Crystal record: SrMg6Al2 (P4/mmm)

SrMg6Al2 was derived from BaMg6Al2 (P4/mmm) by replacing Ba by Sr.

How was it computed?
Our DFT code relaxed the cell in r2SCAN, with our DFT code's soft PAW datasets, plane waves to 500 eV, Gaussian smearing of 0.1 eV. A copy was also relaxed with PBEsol (our DFT code) and OFR2 (VASP).

Computing times, on virtual CPUs of a shared Intel Xeon server
Method | k-points | One run
r2SCAN (our DFT code) | 7×7×3 | 54 s on 1 CPU
PBEsol (our DFT code) | 7×7×3 | 30 s on 1 CPU
OFR2 (VASP) | 7×7×3 | not given
HSE06 (our DFT code) | 7×7×3 | 59 s on 4 CPUs
One run is the wall time to compute the 9-atom cell from scratch, at fixed geometry with those k-points, plus any analysis of its bands, orbitals and charges, which differs between methods.

The resistivity is only the part that phonons cause in a perfect, ordered crystal, by the Boltzmann equation with harmonic phonons and no thermal expansion. In tests, half of 74 compounds measured 1.1 to 2 times r2SCAN's value, or 1.2 to 2.1 times PBEsol's, in part from their defects. A quarter measured more, carbides often several times as much, and a few about a third less than was computed. The mean over directions is the inverse of the mean conductivity, and is near a polycrystal's value. OFR2 is an orbital-free form of r2SCAN, made for metals, which takes the density's Laplacian in place of the kinetic energy density.

Where are the atoms?
The crystal is tetragonal (P4/mmm). Its primitive cell in POSCAR format:
SrMg6Al2
1.0
4.6169 0 0
0 4.6169 0
0 0 10.2828
Mg Al Sr
6 2 1
Direct
0 0 0.5
0.5 0.5 0.5
0 0.5 0.2872
0 0.5 0.7128
0.5 0 0.2872
0.5 0 0.7128
0.5 0.5 0.1265
0.5 0.5 0.8735
0 0 0

What is known of its stability?
At 0 K, r2SCAN finds no imaginary vibration in a supercell of 162 atoms.

What does the calculation predict?
Formation energy (eV/atom): r2SCAN gives −0.084, PBEsol gives −0.066, OFR2 gives −0.088
Volume per atom (Å³): r2SCAN gives 24.35, PBEsol gives 24.00, OFR2 gives 23.75
Resistivity from phonons at 300 K (mean over directions), in μΩ cm: r2SCAN gives 10.7, PBEsol gives 10.6
Bulk modulus (GPa): PBEsol gives 39

It has no band gap in r2SCAN, and the states at the Fermi level are mainly Al p and Mg p. It has none in HSE06 either.